Relaxed structures: Ag2Br3

In Ag2Br3, every Br atom was replaced by Cl or I. Each began in the structure of Ag2Br3, and the atoms and the lattice relaxed within its symmetry.

Ag2Br3 (R-3c), unstable to distortion according to a learned potential, relaxed in PBE (VASP):
{"group": "R-3c", "cell": {"a": 7.028, "c": 19.121}, "sites": [["Ag", "12c", 0, 0, 0.1591], ["Br", "18e", 0, 0.3194, 0.25]]}

Ag2Cl3 (R-3c), unstable to distortion according to a learned potential, relaxed in PBE (VASP):
{"group": "R-3c", "cell": {"a": 6.68, "c": 18.317}, "sites": [["Ag", "12c", 0, 0, 0.1575], ["Cl", "18e", 0, 0.3178, 0.75]]}

Ag2Cl3 (R-3c), held on the lattice of Ag2Br3, relaxed in PBE (VASP):
{"group": "R-3c", "cell": {"a": 7.028, "c": 19.121}, "sites": [["Ag", "12c", 0, 0, 0.1582], ["Cl", "18e", 0, 0.3068, 0.75]]}
